Relaxed structures: CdZn7S8

In CdZn7S8, one Cd atom in 4 was replaced by Li or Ag. All runs used one cell of 64 atoms, in which the atoms and the lattice relaxed.

Li substituting for Cd in CdZn7S8 (P3m1), 1 in 4, spin-polarized, relaxed in r2SCAN:
{"group": "P3m1", "cell": {"a": 7.65, "c": 25.296}, "sites": [["Cd", "3d", 0.5039, 0.0078, 0.0016], ["Li", "1a", 0, 0, 0.0051], ["S", "1a", 0, 0, 0.0991], ["S", "1a", 0, 0, 0.5925], ["S", "1b", "1/3", "2/3", 0.3469], ["S", "1b", "1/3", "2/3", 0.7149], ["S", "1b", "1/3", "2/3", 0.959], ["S", "1c", "2/3", "1/3", 0.224], ["S", "1c", "2/3", "1/3", 0.4696], ["S", "1c", "2/3", "1/3", 0.839], ["S", "3d", 0.0006, 0.5003, 0.1013], ["S", "3d", 0.1663, 0.3325, 0.8378], ["S", "3d", 0.1666, 0.3333, 0.4696], ["S", "3d", 0.1667, 0.3335, 0.2238], ["S", "3d", 0.3124, 0.1562, 0.9608], ["S", "3d", 0.3333, 0.1667, 0.3469], ["S", "3d", 0.3339, 0.167, 0.715], ["S", "3d", 0.5, 0, 0.5923], ["Zn", "1a", 0, 0, 0.5001], ["Zn", "1b", "1/3", "2/3", 0.2542], ["Zn", "1b", "1/3", "2/3", 0.6226], ["Zn", "1b", "1/3", "2/3", 0.8675], ["Zn", "1c", "2/3", "1/3", 0.1318], ["Zn", "1c", "2/3", "1/3", 0.3773], ["Zn", "1c", "2/3", "1/3", 0.7464], ["Zn", "3d", 0.1632, 0.3263, 0.1313], ["Zn", "3d", 0.1665, 0.333, 0.7456], ["Zn", "3d", 0.1667, 0.3334, 0.3773], ["Zn", "3d", 0.3327, 0.1664, 0.2544], ["Zn", "3d", 0.333, 0.1665, 0.8702], ["Zn", "3d", 0.3336, 0.1668, 0.6227], ["Zn", "3d", 0.5, 0, 0.4999]]}

Li substituting for Cd in CdZn7S8 (P3m1), 1 in 4, spin-polarized, relaxed in PBE:
{"group": "P3m1", "cell": {"a": 7.729, "c": 25.52}, "sites": [["Cd", "3d", 0.5041, 0.0082, 0.0012], ["Li", "1a", 0, 0, 0.0051], ["S", "1a", 0, 0, 0.0989], ["S", "1a", 0, 0, 0.5926], ["S", "1b", "1/3", "2/3", 0.3468], ["S", "1b", "1/3", "2/3", 0.7152], ["S", "1b", "1/3", "2/3", 0.9595], ["S", "1c", "2/3", "1/3", 0.2237], ["S", "1c", "2/3", "1/3", 0.4696], ["S", "1c", "2/3", "1/3", 0.8393], ["S", "3d", 0.0006, 0.5003, 0.1009], ["S", "3d", 0.1663, 0.3326, 0.8381], ["S", "3d", 0.1666, 0.3333, 0.4696], ["S", "3d", 0.1668, 0.3336, 0.2236], ["S", "3d", 0.3119, 0.156, 0.9612], ["S", "3d", 0.3333, 0.1667, 0.3468], ["S", "3d", 0.3339, 0.1669, 0.7153], ["S", "3d", 0.5, 0, 0.5924], ["Zn", "1a", 0, 0, 0.5001], ["Zn", "1b", "1/3", "2/3", 0.254], ["Zn", "1b", "1/3", "2/3", 0.6228], ["Zn", "1b", "1/3", "2/3", 0.8678], ["Zn", "1c", "2/3", "1/3", 0.1313], ["Zn", "1c", "2/3", "1/3", 0.3771], ["Zn", "1c", "2/3", "1/3", 0.7467], ["Zn", "3d", 0.1632, 0.3263, 0.1309], ["Zn", "3d", 0.1665, 0.333, 0.7458], ["Zn", "3d", 0.1667, 0.3334, 0.3771], ["Zn", "3d", 0.3328, 0.1664, 0.2541], ["Zn", "3d", 0.3331, 0.1666, 0.8705], ["Zn", "3d", 0.3336, 0.1668, 0.6229], ["Zn", "3d", 0.5, 0, 0.5]]}

Ag substituting for Cd in CdZn7S8 (P3m1), 1 in 4, spin-polarized, relaxed in r2SCAN:
{"group": "P3m1", "cell": {"a": 7.664, "c": 25.358}, "sites": [["Ag", "1a", 0, 0, 0.0049], ["Cd", "3d", 0.5005, 0.0011, 0.0029], ["S", "1a", 0, 0, 0.1026], ["S", "1a", 0, 0, 0.5921], ["S", "1b", "1/3", "2/3", 0.3477], ["S", "1b", "1/3", "2/3", 0.7143], ["S", "1b", "1/3", "2/3", 0.9588], ["S", "1c", "2/3", "1/3", 0.2247], ["S", "1c", "2/3", "1/3", 0.4698], ["S", "1c", "2/3", "1/3", 0.837], ["S", "3d", 0.0004, 0.5002, 0.1022], ["S", "3d", 0.1666, 0.3332, 0.837], ["S", "3d", 0.1666, 0.3332, 0.4698], ["S", "3d", 0.167, 0.334, 0.2249], ["S", "3d", 0.328, 0.164, 0.9588], ["S", "3d", 0.3333, 0.1667, 0.7143], ["S", "3d", 0.3334, 0.1667, 0.3474], ["S", "3d", 0.5, 0, 0.592], ["Zn", "1a", 0, 0, 0.5], ["Zn", "1b", "1/3", "2/3", 0.2555], ["Zn", "1b", "1/3", "2/3", 0.6223], ["Zn", "1b", "1/3", "2/3", 0.8671], ["Zn", "1c", "2/3", "1/3", 0.1327], ["Zn", "1c", "2/3", "1/3", 0.3777], ["Zn", "1c", "2/3", "1/3", 0.7448], ["Zn", "3d", 0.1651, 0.3302, 0.1328], ["Zn", "3d", 0.1666, 0.3332, 0.3778], ["Zn", "3d", 0.1667, 0.3333, 0.7448], ["Zn", "3d", 0.3331, 0.1665, 0.2552], ["Zn", "3d", 0.3334, 0.1667, 0.6223], ["Zn", "3d", 0.3335, 0.1668, 0.8675], ["Zn", "3d", 0.5, 0, 0.5]]}

Ag substituting for Cd in CdZn7S8 (P3m1), 1 in 4, spin-polarized, relaxed in PBE:
{"group": "P3m1", "cell": {"a": 7.744, "c": 25.578}, "sites": [["Ag", "1a", 0, 0, 0.0042], ["Cd", "3d", 0.5007, 0.0014, 0.0026], ["S", "1a", 0, 0, 0.1018], ["S", "1a", 0, 0, 0.5922], ["S", "1b", "1/3", "2/3", 0.3475], ["S", "1b", "1/3", "2/3", 0.7146], ["S", "1b", "1/3", "2/3", 0.9593], ["S", "1c", "2/3", "1/3", 0.2244], ["S", "1c", "2/3", "1/3", 0.4698], ["S", "1c", "2/3", "1/3", 0.8374], ["S", "3d", 0, 0.5, 0.5922], ["S", "3d", 0.0004, 0.5002, 0.1018], ["S", "3d", 0.1666, 0.3331, 0.8374], ["S", "3d", 0.1666, 0.3333, 0.4698], ["S", "3d", 0.1669, 0.3339, 0.2246], ["S", "3d", 0.3278, 0.1639, 0.9594], ["S", "3d", 0.3333, 0.1667, 0.7146], ["S", "3d", 0.3334, 0.1667, 0.3473], ["Zn", "1a", 0, 0, 0.5], ["Zn", "1b", "1/3", "2/3", 0.2552], ["Zn", "1b", "1/3", "2/3", 0.6224], ["Zn", "1b", "1/3", "2/3", 0.8675], ["Zn", "1c", "2/3", "1/3", 0.1322], ["Zn", "1c", "2/3", "1/3", 0.3776], ["Zn", "1c", "2/3", "1/3", 0.745], ["Zn", "3d", 0, 0.5, 0.5], ["Zn", "3d", 0.1649, 0.3298, 0.1324], ["Zn", "3d", 0.1666, 0.3332, 0.3776], ["Zn", "3d", 0.1667, 0.3333, 0.7451], ["Zn", "3d", 0.3331, 0.1665, 0.2549], ["Zn", "3d", 0.3333, 0.1667, 0.6224], ["Zn", "3d", 0.3337, 0.1668, 0.868]]}
